Relaxed structures: YNiGe

One point defect at a time was put into YNiGe: Ge vacancy; Ni-on-Ge antisite; B interstitial. The perfect cell has 24 atoms. Its lattice was held, and the atoms relaxed.

YNiGe (Pnma), relaxed in r2SCAN:
{"group": "Pnma", "cell": {"a": 6.927, "b": 4.21, "c": 7.255}, "sites": [["Ge", "4c", 0.1978, 0.25, 0.5886], ["Ni", "4c", 0.1911, 0.75, 0.419], ["Y", "4c", 0.0078, 0.25, 0.2075]]}

YNiGe (Pnma), relaxed in PBEsol:
{"group": "Pnma", "cell": {"a": 6.841, "b": 4.185, "c": 7.193}, "sites": [["Ge", "4c", 0.1947, 0.25, 0.5887], ["Ni", "4c", 0.1908, 0.75, 0.418], ["Y", "4c", 0.0084, 0.25, 0.2048]]}

YNiGe (Pnma), relaxed in r2SCAN+rVV10:
{"group": "Pnma", "cell": {"a": 6.896, "b": 4.198, "c": 7.23}, "sites": [["Ge", "4c", 0.1972, 0.25, 0.5887], ["Ni", "4c", 0.1909, 0.75, 0.4188], ["Y", "4c", 0.0078, 0.25, 0.2067]]}

A neutral Ge vacancy in YNiGe (Pnma), 24-atom cell, relaxed in r2SCAN:
23
Lattice="-6.9269 4.2096 0 6.9269 4.2096 0 0 -4.2096 -7.255" pbc="T T T"
Ni -5.071 1.052 -6.653
Ni 2.122 1.052 -6.653
Ge 4.843 1.052 -6.527
Y -0.044 -1.01 -5.755
Y -0.044 3.115 -5.755
Y -3.464 -0.913 -5.228
Y -3.464 3.017 -5.228
Ge -5.587 1.052 -4.262
Ge 1.476 1.052 -4.278
Ni 5.608 1.052 -4.219
Ni -1.135 1.052 -4.048
Ni -5.607 3.161 -3.053
Ni 1.32 3.153 -3.053
Ge 5.567 3.117 -2.989
Ge -1.36 3.197 -2.989
Y -3.436 1.052 -2.155
Y 3.54 1.052 -2.094
Y 0.046 1.052 -1.48
Y 0.065 5.262 -1.469
Ni -2.207 3.013 -0.637
Ge 2.113 3.145 -0.643
Ge -4.814 3.17 -0.643
Ni 4.72 3.302 -0.637

A neutral Ge vacancy in YNiGe (Pnma), 24-atom cell, relaxed in PBEsol:
23
Lattice="-6.8409 4.1847 0 6.8409 4.1847 0 0 -4.1847 -7.1925" pbc="T T T"
Ni -5.005 1.046 -6.595
Ni 2.113 1.046 -6.596
Ge 4.757 1.046 -6.471
Y -0.05 -1.004 -5.723
Y -0.05 3.096 -5.723
Y -3.421 -0.892 -5.172
Y -3.421 2.984 -5.172
Ge -5.547 1.046 -4.217
Ge 1.453 1.046 -4.245
Ni 5.529 1.046 -4.186
Ni -1.126 1.046 -4.032
Ni -5.539 3.143 -3.019
Ni 1.302 3.134 -3.019
Ge 5.515 3.097 -2.962
Ge -1.326 3.18 -2.962
Y -3.386 1.046 -2.146
Y 3.498 1.046 -2.086
Y 0.044 1.046 -1.456
Y 0.057 5.231 -1.428
Ni -2.174 3.016 -0.63
Ge -4.743 3.148 -0.642
Ge 2.098 3.129 -0.642
Ni 4.667 3.261 -0.63

A neutral Ge vacancy in YNiGe (Pnma), 24-atom cell, relaxed in r2SCAN+rVV10:
23
Lattice="-6.8957 4.198 0 6.8957 4.198 0 0 -4.198 -7.2299" pbc="T T T"
Ni -5.047 1.049 -6.631
Ni 2.12 1.05 -6.63
Ge 4.817 1.049 -6.505
Y -0.046 -1.005 -5.741
Y -0.046 3.104 -5.741
Y -3.445 -0.903 -5.207
Y -3.445 3.002 -5.207
Ge 1.47 1.049 -4.265
Ge -5.57 1.049 -4.245
Ni 5.583 1.049 -4.205
Ni -1.135 1.049 -4.042
Ni 1.313 3.145 -3.041
Ge 5.546 3.109 -2.978
Ni -5.583 3.152 -3.041
Ge -1.35 3.188 -2.978
Y -3.42 1.05 -2.15
Y 3.524 1.049 -2.089
Y 0.046 1.049 -1.472
Y 0.058 5.247 -1.451
Ni -2.195 3.012 -0.633
Ge 2.106 3.137 -0.642
Ge -4.79 3.16 -0.642
Ni 4.701 3.285 -0.633

A neutral Ni-on-Ge antisite in YNiGe (Pnma), 24-atom cell, relaxed in r2SCAN:
24
Lattice="-6.9269 4.2096 0 6.9269 4.2096 0 0 -4.2096 -7.255" pbc="T T T"
Ni -4.974 1.052 -6.663
Ni -2.025 1.052 -6.636
Ni 2.178 1.052 -6.649
Ge 4.847 1.052 -6.573
Y -0.065 -0.975 -5.768
Y -0.065 3.08 -5.768
Y -3.476 3.04 -5.181
Y 3.451 3.274 -5.181
Ge -5.615 1.052 -4.265
Ge 1.469 1.052 -4.261
Ni -1.352 1.052 -4.189
Ni 5.605 1.052 -4.229
Ge 5.585 3.134 -2.995
Ni -5.622 3.158 -3.038
Ge -1.342 3.181 -2.995
Ni 1.305 3.156 -3.038
Y -3.42 1.052 -2.135
Y 3.538 1.052 -2.105
Y 0.047 1.052 -1.5
Y 0.026 5.262 -1.425
Ni -2.162 3.113 -0.599
Ge 2.114 3.147 -0.634
Ge -4.813 3.168 -0.634
Ni 4.765 3.201 -0.599

A neutral Ni-on-Ge antisite in YNiGe (Pnma), 24-atom cell, relaxed in PBEsol:
24
Lattice="-6.8409 4.1847 0 6.8409 4.1847 0 0 -4.1847 -7.1925" pbc="T T T"
Ni -4.893 1.046 -6.601
Ni -2.029 1.046 -6.579
Ni 2.155 1.046 -6.589
Ge 4.766 1.046 -6.516
Y -0.071 -0.972 -5.735
Y -0.071 3.064 -5.735
Y -3.437 3.021 -5.119
Y 3.403 3.257 -5.119
Ge -5.571 1.046 -4.226
Ni -1.307 1.046 -4.156
Ge 1.425 1.046 -4.226
Ni 5.526 1.046 -4.198
Ni -5.548 3.139 -3.002
Ni 1.293 3.138 -3.002
Ge 5.534 3.115 -2.967
Ge -1.307 3.162 -2.967
Y -3.373 1.046 -2.137
Y 3.498 1.046 -2.103
Y 0.052 1.046 -1.466
Y 0.025 5.231 -1.391
Ge -4.736 3.146 -0.632
Ni -2.139 3.091 -0.605
Ge 2.105 3.131 -0.632
Ni 4.702 3.186 -0.605

A neutral Ni-on-Ge antisite in YNiGe (Pnma), 24-atom cell, relaxed in r2SCAN+rVV10:
24
Lattice="-6.8957 4.198 0 6.8957 4.198 0 0 -4.198 -7.2299" pbc="T T T"
Ni -4.941 1.049 -6.639
Ni -2.026 1.049 -6.612
Ni 2.17 1.049 -6.626
Ge 4.82 1.049 -6.551
Y -0.066 -0.974 -5.753
Y -0.066 3.073 -5.753
Y -3.461 3.033 -5.156
Y 3.435 3.264 -5.156
Ge -5.594 1.049 -4.25
Ni -1.338 1.049 -4.177
Ge 1.455 1.049 -4.247
Ni 5.579 1.05 -4.216
Ni -5.596 3.149 -3.025
Ni 1.299 3.148 -3.025
Ge 5.563 3.126 -2.983
Ge -1.333 3.171 -2.983
Y -3.404 1.049 -2.134
Y 3.522 1.049 -2.105
Y 0.048 1.049 -1.488
Y 0.024 5.247 -1.413
Ni -2.153 3.106 -0.598
Ge 2.108 3.139 -0.633
Ge -4.788 3.158 -0.633
Ni 4.743 3.191 -0.598

A neutral B interstitial in YNiGe (Pnma), 24-atom cell, relaxed in r2SCAN:
25
Lattice="-6.9269 4.2096 0 6.9269 4.2096 0 0 -4.2096 -7.255" pbc="T T T"
Ge 4.837 1.036 -6.617
Ni -4.796 1.054 -6.649
Ge -2.09 1.069 -6.617
Ni 2.131 1.051 -6.649
Y -0.054 -1.052 -5.764
Y -0.071 3.157 -5.759
Y -3.502 3.157 -5.15
Y 3.415 3.157 -5.147
Ge 1.35 1.044 -4.294
Ge -5.577 1.06 -4.294
Ni 5.634 1.049 -4.242
Ni -1.293 1.056 -4.242
Ni -5.493 3.157 -3.054
Ge -1.241 3.157 -3.029
Ni 1.505 3.157 -3.023
Ge 5.396 3.157 -3.022
B 3.334 3.157 -2.412
Y -3.401 1.339 -2.086
Y -3.401 4.976 -2.086
Y 0.042 1.027 -1.526
Y 0.042 5.288 -1.526
Ni 4.571 3.157 -0.712
Ge -4.97 3.157 -0.566
Ni -1.934 3.157 -0.572
Ge 2.083 3.157 -0.612

A neutral B interstitial in YNiGe (Pnma), 24-atom cell, relaxed in PBEsol:
25
Lattice="-6.8409 4.1847 0 6.8409 4.1847 0 0 -4.1847 -7.1925" pbc="T T T"
Ni -4.738 1.049 -6.585
Ni 2.103 1.043 -6.585
Ge 4.754 1.026 -6.564
Ge -2.087 1.067 -6.564
Y -0.058 -1.046 -5.731
Y -0.074 3.139 -5.728
Y -3.466 3.139 -5.088
Y 3.376 3.139 -5.084
Ge -5.521 1.048 -4.252
Ge 1.32 1.044 -4.252
Ni 5.553 1.04 -4.214
Ni -1.288 1.052 -4.214
Ni -5.486 3.139 -3.019
Ge -1.195 3.139 -3.001
Ni 1.467 3.139 -2.995
Ge 5.388 3.139 -3.001
B 3.318 3.139 -2.401
Y -3.356 1.324 -2.091
Y -3.356 4.953 -2.091
Y 0.047 1.024 -1.487
Y 0.047 5.253 -1.487
Ni 4.546 3.139 -0.705
Ge -4.865 3.139 -0.56
Ni -1.936 3.139 -0.572
Ge 2.068 3.139 -0.607

A neutral B interstitial in YNiGe (Pnma), 24-atom cell, relaxed in r2SCAN+rVV10:
25
Lattice="-6.8957 4.198 0 6.8957 4.198 0 0 -4.198 -7.2299" pbc="T T T"
Ni 2.122 1.047 -6.625
Ge 4.811 1.032 -6.595
Ni -4.774 1.052 -6.625
Ge -2.085 1.067 -6.595
Y -0.054 -1.05 -5.749
Y -0.071 3.148 -5.744
Y -3.487 3.148 -5.126
Y 3.401 3.148 -5.126
Ge 1.342 1.043 -4.278
Ge -5.554 1.056 -4.278
Ni 5.606 1.046 -4.229
Ni -1.29 1.053 -4.229
Ni -5.486 3.149 -3.042
Ge -1.227 3.148 -3.018
Ni 1.491 3.148 -3.012
Ge 5.387 3.148 -3.011
B 3.324 3.148 -2.406
Y -3.385 1.334 -2.086
Y -3.385 4.963 -2.086
Y 0.044 1.025 -1.513
Y 0.044 5.272 -1.513
Ni 4.56 3.148 -0.707
Ge -4.937 3.149 -0.564
Ni -1.935 3.148 -0.57
Ge 2.077 3.148 -0.61
